Monoclinic ScAu5 from first principles

The starting structure is a calculated one from the Alexandria database (agm003196102).

How was it computed?
PBEsol: plane-wave DFT (our DFT code), gave the structure
HSE06: hybrid DFT (our DFT code), at the PBEsol geometry
PET-MAD-S 1.6: machine-learned potential, relaxed for itself
HSE12: hybrid DFT (our DFT code), at the PBEsol geometry

Computing times, on virtual CPUs of a shared AMD EPYC server
Method | k-points | One run
PBEsol (our DFT code) | 10×10×6 | 74 s on 1 CPU
r2SCAN (GPAW) | 10×10×6 | not given
MS1 (VASP) | 10×10×6 | not given
HSE06 (our DFT code) | 10×10×6 | 2.2 min on 8 CPUs
HSE12 (our DFT code) | 10×10×6 | 93 s on 8 CPUs
PET-MAD-S 1.6 | n/a | under 1 s on 1 CPU
One run is the wall time to compute the 6-atom cell from scratch, at fixed geometry with those k-points, plus any analysis of its bands, orbitals and charges, which differs between methods.

HSE06 tends to make a metal's bands too wide and its moments too large, so a GGA is often nearer to measurement. HSE12 tends to make a metal's bands too wide and its moments too large, so a GGA is often nearer to measurement. HSE12 is a refit of the screened hybrid HSE06, with more exact exchange. The density of states is a broadened average over interpolated bands, and can be 20% or more from the value at the Fermi level itself.

Where are the atoms?
The crystal is monoclinic (C2/m). Its primitive cell in fractional coordinates:
a, b, c = 5.031, 5.031, 5.812 Å; α, β, γ = 105.73°, 105.73°, 47.69°
Sc 0 0 0
Au 0 0 0.5
Au 0.3331 0.3331 0.1643
Au 0.6669 0.6669 0.8357
Au 0.3383 0.3383 0.6698
Au 0.6617 0.6617 0.3302

What does the calculation predict?
Formation energy (eV/atom): PBEsol gives −0.424, PET-MAD-S 1.6 gives −0.444
Volume per atom (Å³): PBEsol gives 17.32, PET-MAD-S 1.6 gives 17.97
Bulk modulus (GPa): PBEsol gives 154, PET-MAD-S 1.6 gives 112
Density of states at E_F (states/eV per atom): PBEsol gives 0.39, HSE06 gives 0.30, HSE12 gives 0.28
Shear modulus (GPa): PBEsol gives 30, PET-MAD-S 1.6 gives 21
Debye temperature from elasticity (K): PBEsol gives 177, PET-MAD-S 1.6 gives 148
Highest phonon at Γ (cm⁻¹): PBEsol gives 212, PET-MAD-S 1.6 gives 205

It has no band gap in PBEsol. It has none in HSE06 or HSE12 either.

What is known of its stability?
At 0 K, PBEsol finds no imaginary vibration at the zone centre.